Relaxed structures: Zr4Ta4Se15S

A second S atom was put on Se sites at different distances from the first, in S-doped ZrTaSe4. All runs used one cell of 24 atoms, in which the atoms and the lattice relaxed.

Zr4Ta4Se15S (P3m1), relaxed in r2SCAN+D3(BJ):
{"group": "P3m1", "cell": {"a": 7.254, "c": 12.373}, "sites": [["S", "1a", 0, 0, 0.8843], ["Se", "1a", 0, 0, 0.3678], ["Se", "1c", "2/3", "1/3", 0.1226], ["Se", "1c", "2/3", "1/3", 0.6324], ["Se", "3d", 0.0003, 0.5001, 0.3682], ["Se", "3d", 0.1663, 0.3327, 0.633], ["Se", "3d", 0.1674, 0.3348, 0.1264], ["Se", "3d", 0.5004, 0.0009, 0.8719], ["Ta", "1b", "1/3", "2/3", 0.9971], ["Ta", "3d", 0.3254, 0.1627, 0.9985], ["Zr", "1b", "1/3", "2/3", 0.501], ["Zr", "3d", 0.3333, 0.1666, 0.5003]]}

Zr4Ta4Se15S (P3m1), relaxed in rVV10:
{"group": "P3m1", "cell": {"a": 7.34, "c": 12.417}, "sites": [["S", "1a", 0, 0, 0.8823], ["Se", "1a", 0, 0, 0.3658], ["Se", "1c", "2/3", "1/3", 0.1243], ["Se", "1c", "2/3", "1/3", 0.6343], ["Se", "3d", 0.0003, 0.5001, 0.3663], ["Se", "3d", 0.1663, 0.3325, 0.635], ["Se", "3d", 0.1676, 0.3352, 0.1288], ["Se", "3d", 0.5006, 0.0012, 0.8697], ["Ta", "1b", "1/3", "2/3", 0.9963], ["Ta", "3d", 0.3236, 0.1618, 0.9985], ["Zr", "1b", "1/3", "2/3", 0.5011], ["Zr", "3d", 0.3333, 0.1666, 0.5003]]}

Zr2Ta2Se7S (Pm), close pair, relaxed in r2SCAN+D3(BJ):
{"group": "Pm", "cell": {"a": 6.27, "b": 3.62, "c": 12.324, "beta": 90.02}, "sites": [["S", "1b", 0.3344, 0.5, 0.8821], ["Se", "1a", 0.1649, 0, 0.1265], ["Se", "1a", 0.1676, 0, 0.6345], ["Se", "1a", 0.8324, 0, 0.8702], ["Se", "1a", 0.8336, 0, 0.3682], ["Se", "1b", 0.333, 0.5, 0.3678], ["Se", "1b", 0.6661, 0.5, 0.6339], ["Se", "1b", 0.6679, 0.5, 0.1224], ["Ta", "1a", 0.4915, 0, 0.9968], ["Ta", "1b", 0.0086, 0.5, 0.9953], ["Zr", "1a", 0.5, 0, 0.5008], ["Zr", "1b", 0.0001, 0.5, 0.5016]]}

Zr2Ta2Se7S (Pm), close pair, relaxed in rVV10:
{"group": "Pm", "cell": {"a": 6.342, "b": 3.661, "c": 12.383, "beta": 90.03}, "sites": [["S", "1b", 0.665, 0.5, 0.1197], ["Se", "1a", 0.1665, 0, 0.6336], ["Se", "1a", 0.1677, 0, 0.132], ["Se", "1a", 0.8323, 0, 0.3635], ["Se", "1a", 0.8356, 0, 0.8711], ["Se", "1b", 0.3319, 0.5, 0.8757], ["Se", "1b", 0.3341, 0.5, 0.3642], ["Se", "1b", 0.6672, 0.5, 0.6342], ["Ta", "1a", 0.5101, 0, 0.0032], ["Ta", "1b", 0.9898, 0.5, 0.0053], ["Zr", "1a", 0.5, 0, 0.4992], ["Zr", "1b", 0.9999, 0.5, 0.4984]]}

Zr2Ta2Se7S (P-3m1), middle pair, relaxed in r2SCAN+D3(BJ):
{"group": "P-3m1", "cell": {"a": 7.236, "c": 12.352}, "sites": [["S", "2d", "1/3", "2/3", 0.1117], ["Se", "2d", "1/3", "2/3", 0.6328], ["Se", "6i", 0.1664, 0.3328, 0.8719], ["Se", "6i", 0.1668, 0.3337, 0.3671], ["Ta", "1a", 0, 0, 0], ["Ta", "3e", 0, 0.5, 0], ["Zr", "1b", 0, 0, 0.5], ["Zr", "3f", 0, 0.5, 0.5]]}

Zr2Ta2Se7S (P-3m1), middle pair, relaxed in rVV10:
{"group": "P-3m1", "cell": {"a": 7.317, "c": 12.409}, "sites": [["S", "2d", "1/3", "2/3", 0.1129], ["Se", "2d", "1/3", "2/3", 0.6348], ["Se", "6i", 0.1664, 0.3328, 0.8695], ["Se", "6i", 0.1669, 0.3338, 0.3651], ["Ta", "1a", 0, 0, 0], ["Ta", "3e", 0, 0.5, 0], ["Zr", "1b", 0, 0, 0.5], ["Zr", "3f", 0, 0.5, 0.5]]}

Zr2Ta2Se7S (P3m1), far pair, relaxed in r2SCAN+D3(BJ):
{"group": "P3m1", "cell": {"a": 7.239, "c": 12.34}, "sites": [["S", "1a", 0, 0, 0.3802], ["S", "1a", 0, 0, 0.8837], ["Se", "1c", "2/3", "1/3", 0.123], ["Se", "1c", "2/3", "1/3", 0.6308], ["Se", "3d", 0.0001, 0.5001, 0.3662], ["Se", "3d", 0.1666, 0.3331, 0.6326], ["Se", "3d", 0.167, 0.334, 0.1274], ["Se", "3d", 0.5002, 0.0005, 0.8718], ["Ta", "1b", "1/3", "2/3", 0.998], ["Ta", "3d", 0.3254, 0.1627, 0.9985], ["Zr", "1b", "1/3", "2/3", 0.5002], ["Zr", "3d", 0.331, 0.1655, 0.4982]]}

Zr2Ta2Se7S (P3m1), far pair, relaxed in rVV10:
{"group": "P3m1", "cell": {"a": 7.325, "c": 12.389}, "sites": [["S", "1a", 0, 0, 0.3792], ["S", "1a", 0, 0, 0.8819], ["Se", "1c", "2/3", "1/3", 0.1249], ["Se", "1c", "2/3", "1/3", 0.6323], ["Se", "3d", 0.0001, 0.5, 0.3642], ["Se", "3d", 0.1666, 0.3331, 0.6344], ["Se", "3d", 0.1671, 0.3342, 0.1299], ["Se", "3d", 0.5004, 0.0007, 0.8695], ["Ta", "1b", "1/3", "2/3", 0.9977], ["Ta", "3d", 0.3241, 0.162, 0.9985], ["Zr", "1b", "1/3", "2/3", 0.5003], ["Zr", "3d", 0.3308, 0.1654, 0.498]]}
